Relaxed structures: PtPbAsO6

One point defect at a time was put into PtPbAsO6: H interstitial; Li interstitial. The perfect cell has 27 atoms. Its lattice was held, and the atoms relaxed.

A neutral H interstitial in PtPbAsO6 (P312), 27-atom cell, relaxed in r2SCAN:
28
Lattice="5.0945 0 5.0402 -2.5473 4.412 5.0402 -2.5473 -4.412 5.0402" pbc="T T T"
O -1.666 2.694 3.43
O -1.489 -2.833 3.635
O 3.153 0.056 3.695
Pb -2.392 4.197 5.022
Pb 0.024 0.002 5.079
O -3.17 0.106 6.474
O -1.049 1.654 6.514
O 1.636 2.651 6.514
O -0.761 -1.657 6.596
O 1.853 0.056 6.615
O 1.548 -2.843 6.687
Pt -2.512 -1.471 7.488
As 2.455 1.438 7.616
As -2.563 1.46 7.575
Pt -0.01 2.942 7.619
As 0.021 -2.954 7.682
Pt 2.559 -1.479 7.678
O -1.553 -2.832 8.595
O -1.925 0.037 8.591
O 3.277 0.139 8.588
O 1.03 1.626 8.703
O -1.649 2.663 8.687
O 0.91 -1.745 8.812
Pb -0.11 0.087 10.141
H 1.276 -2.38 10.525
O 1.559 -2.819 11.369
O -3.123 0.091 11.598
O 1.652 2.733 11.628

A neutral H interstitial in PtPbAsO6 (P312), 27-atom cell, relaxed in PBEsol:
28
Lattice="5.0944 0 5.0789 -2.5472 4.4119 5.0789 -2.5472 -4.4119 5.0789" pbc="T T T"
O -1.663 2.713 3.434
O -1.493 -2.827 3.678
O 3.139 0.036 3.731
Pb 0.026 0.003 5.12
Pb -2.396 4.19 5.065
O -3.167 0.097 6.519
O 1.61 2.647 6.548
O -1.048 1.674 6.557
O -0.763 -1.653 6.652
O 1.853 0.034 6.673
O 1.563 -2.845 6.762
Pt -2.512 -1.472 7.535
As -2.565 1.458 7.637
As 0.018 -2.955 7.75
As 2.457 1.437 7.663
Pt -0.013 2.939 7.674
Pt 2.56 -1.479 7.754
O -1.572 -2.831 8.651
O -1.924 0.019 8.653
O 3.275 0.134 8.66
O 1.024 1.64 8.767
O -1.628 2.654 8.761
O 0.928 -1.749 8.908
Pb -0.114 0.094 10.22
H 1.292 -2.354 10.572
O 1.574 -2.803 11.437
O -3.112 0.077 11.682
O 1.636 2.742 11.729

A neutral Li interstitial in PtPbAsO6 (P312), 27-atom cell, relaxed in r2SCAN:
{"group": "R32", "cell": {"a": 8.824, "c": 15.121}, "sites": [["As", "9e", 0, 0.6677, 0.5], ["Li", "3b", 0, 0, 0.5], ["O", "18f", 0.082, 0.5503, 0.9024], ["O", "18f", 0.0824, 0.5543, 0.5696], ["O", "18f", 0.0966, 0.5572, 0.2333], ["Pb", "3a", 0, 0, 0], ["Pb", "6c", 0, 0, 0.3185], ["Pt", "9e", 0, 0.3347, 0.5]]}

A neutral Li interstitial in PtPbAsO6 (P312), 27-atom cell, relaxed in PBEsol:
{"group": "R32", "cell": {"a": 8.824, "c": 15.237}, "sites": [["As", "9e", 0, 0.6675, 0.5], ["Li", "3b", 0, 0, 0.5], ["O", "18f", 0.0815, 0.5486, 0.9025], ["O", "18f", 0.0816, 0.552, 0.5698], ["O", "18f", 0.0964, 0.5559, 0.2333], ["Pb", "3a", 0, 0, 0], ["Pb", "6c", 0, 0, 0.3189], ["Pt", "9e", 0, 0.3345, 0.5]]}
